Relaxed structures: BAs

Biaxial strain was applied to BAs in the (001) plane. Positive strain is tensile. The atoms and the rest of the lattice relaxed, so that the only stress is the imposed one.

BAs (F-43m), +1% biaxial strain in the (001) plane, relaxed in PBEsol (Quantum ESPRESSO):
{"group": "I-4m2", "cell": {"a": 3.414, "c": 4.755}, "sites": [["As", "2a", 0, 0, 0], ["B", "2c", 0, 0.5, 0.25]]}

BAs (F-43m), +1% biaxial strain in the (001) plane, relaxed in PBE+D4 (CP2K):
{"group": "I-4m2", "cell": {"a": 3.407, "c": 4.748}, "sites": [["As", "2a", 0, 0, 0], ["B", "2c", 0, 0.5, 0.25]]}

BAs (F-43m), +2% biaxial strain in the (001) plane, relaxed in PBEsol (Quantum ESPRESSO):
{"group": "I-4m2", "cell": {"a": 3.448, "c": 4.73}, "sites": [["As", "2a", 0, 0, 0], ["B", "2d", 0, 0.5, 0.75]]}

BAs (F-43m), +2% biaxial strain in the (001) plane, relaxed in PBE (GPAW):
{"group": "I-4m2", "cell": {"a": 3.471, "c": 4.766}, "sites": [["As", "2a", 0, 0, 0], ["B", "2c", 0, 0.5, 0.25]]}

BAs (F-43m), +2% biaxial strain in the (001) plane, relaxed in PBE+D4 (CP2K):
{"group": "I-4m2", "cell": {"a": 3.441, "c": 4.725}, "sites": [["As", "2a", 0, 0, 0], ["B", "2d", 0, 0.5, 0.75]]}
